Relaxed structures: KSc2BiO6

In KSc2BiO6 at 8 GPa, every Sc atom was replaced by Al or Y. Each began in the structure of KSc2BiO6, and the atoms and the lattice relaxed at 8 GPa within its symmetry.

KSc2BiO6 (R3), at 8 GPa, relaxed in LDA (GPAW):
{"group": "R3", "cell": {"a": 5.438, "c": 14.29}, "sites": [["Bi", "3a", 0, 0, 0.4804], ["K", "3a", 0, 0, 0.0168], ["O", "9b", 0.0029, 0.3507, 0.5381], ["O", "9b", 0.0201, 0.5655, 0.0434], ["Sc", "3a", 0, 0, 0.2743], ["Sc", "3a", 0, 0, 0.7815]]}

KSc2BiO6 (R3), at 8 GPa, relaxed in TM (VASP):
{"group": "R3", "cell": {"a": 5.541, "c": 14.519}, "sites": [["Bi", "3a", 0, 0, 0.4805], ["K", "3a", 0, 0, 0.0194], ["O", "9b", 0.0038, 0.3524, 0.5377], ["O", "9b", 0.02, 0.564, 0.0429], ["Sc", "3a", 0, 0, 0.2744], ["Sc", "3a", 0, 0, 0.7813]]}

KSc2BiO6 (R3), at 8 GPa, relaxed in r2SCAN+D3(BJ) (our DFT code):
{"group": "R3", "cell": {"a": 5.497, "c": 14.475}, "sites": [["Bi", "3a", 0, 0, 0.5201], ["K", "3a", 0, 0, 0.9829], ["O", "9b", 0.0152, 0.3348, 0.7958], ["O", "9b", 0.1214, 0.7674, 0.2895], ["Sc", "3a", 0, 0, 0.2185], ["Sc", "3a", 0, 0, 0.7255]]}

KSc2BiO6 (R3), at 8 GPa, relaxed in WC (SIESTA):
{"group": "R3", "cell": {"a": 5.531, "c": 14.465}, "sites": [["Bi", "3a", 0, 0, 0.5176], ["K", "3a", 0, 0, 0.9795], ["O", "9b", 0.0277, 0.3383, 0.7954], ["O", "9b", 0.1219, 0.7708, 0.2916], ["Sc", "3a", 0, 0, 0.2195], ["Sc", "3a", 0, 0, 0.7249]]}

KAl2BiO6 (R3), at 8 GPa, relaxed in r2SCAN (our DFT code):
{"group": "R3", "cell": {"a": 5.208, "c": 13.394}, "sites": [["Al", "3a", 0, 0, 0.2236], ["Al", "3a", 0, 0, 0.7201], ["Bi", "3a", 0, 0, 0.5098], ["K", "3a", 0, 0, 0.975], ["O", "9b", 0.0032, 0.3934, 0.4649], ["O", "9b", 0.1339, 0.789, 0.2932]]}

KAl2BiO6 (R3), at 8 GPa, relaxed in PBEsol (our DFT code):
{"group": "R3", "cell": {"a": 5.209, "c": 13.358}, "sites": [["Al", "3a", 0, 0, 0.223], ["Al", "3a", 0, 0, 0.7201], ["Bi", "3a", 0, 0, 0.509], ["K", "3a", 0, 0, 0.9746], ["O", "9b", 0.002, 0.3954, 0.4649], ["O", "9b", 0.1335, 0.7889, 0.2938]]}

KAl2BiO6 (R3), at 8 GPa, relaxed in r2SCAN+D3(BJ) (our DFT code):
{"group": "R3", "cell": {"a": 5.193, "c": 13.328}, "sites": [["Al", "3a", 0, 0, 0.2234], ["Al", "3a", 0, 0, 0.72], ["Bi", "3a", 0, 0, 0.5093], ["K", "3a", 0, 0, 0.9747], ["O", "9b", 0.0027, 0.394, 0.4649], ["O", "9b", 0.1337, 0.789, 0.2935]]}

KY2BiO6 (R3), at 8 GPa, relaxed in r2SCAN (our DFT code):
{"group": "R3", "cell": {"a": 5.763, "c": 15.12}, "sites": [["Bi", "3a", 0, 0, 0.5238], ["K", "3a", 0, 0, 0.9918], ["O", "9b", 0.0164, 0.3389, 0.1275], ["O", "9b", 0.1027, 0.733, 0.2854], ["Y", "3a", 0, 0, 0.2186], ["Y", "3a", 0, 0, 0.7296]]}

KY2BiO6 (R3), at 8 GPa, relaxed in PBEsol (our DFT code):
{"group": "R3", "cell": {"a": 5.743, "c": 15.032}, "sites": [["Bi", "3a", 0, 0, 0.5234], ["K", "3a", 0, 0, 0.991], ["O", "9b", 0.0148, 0.3357, 0.127], ["O", "9b", 0.1027, 0.7342, 0.2862], ["Y", "3a", 0, 0, 0.2187], ["Y", "3a", 0, 0, 0.7298]]}

KY2BiO6 (R3), at 8 GPa, relaxed in LDA (GPAW):
{"group": "R3", "cell": {"a": 5.684, "c": 14.816}, "sites": [["Bi", "3a", 0, 0, 0.4771], ["K", "3a", 0, 0, 0.0074], ["O", "9b", 0.0021, 0.3497, 0.2069], ["O", "9b", 0.0361, 0.6016, 0.0472], ["Y", "3a", 0, 0, 0.2698], ["Y", "3a", 0, 0, 0.7807]]}

KY2BiO6 (R3), at 8 GPa, relaxed in TM (VASP):
{"group": "R3", "cell": {"a": 5.781, "c": 15.034}, "sites": [["Bi", "3a", 0, 0, 0.5232], ["K", "3a", 0, 0, 0.9894], ["O", "9b", 0.0154, 0.3345, 0.1267], ["O", "9b", 0.1043, 0.7365, 0.2869], ["Y", "3a", 0, 0, 0.2189], ["Y", "3a", 0, 0, 0.7304]]}

KY2BiO6 (R3), at 8 GPa, relaxed in r2SCAN+D3(BJ) (our DFT code):
{"group": "R3", "cell": {"a": 5.752, "c": 15.034}, "sites": [["Bi", "3a", 0, 0, 0.4765], ["K", "3a", 0, 0, 0.0081], ["O", "9b", 0.0048, 0.3505, 0.2062], ["O", "9b", 0.0366, 0.6014, 0.0477], ["Y", "3a", 0, 0, 0.27], ["Y", "3a", 0, 0, 0.7811]]}

KY2BiO6 (R3), at 8 GPa, relaxed in WC (SIESTA):
{"group": "R3", "cell": {"a": 5.783, "c": 15.031}, "sites": [["Bi", "3a", 0, 0, 0.4782], ["K", "3a", 0, 0, 0.0114], ["O", "9b", 0.0165, 0.3394, 0.5404], ["O", "9b", 0.0332, 0.5974, 0.0454], ["Y", "3a", 0, 0, 0.2701], ["Y", "3a", 0, 0, 0.7802]]}
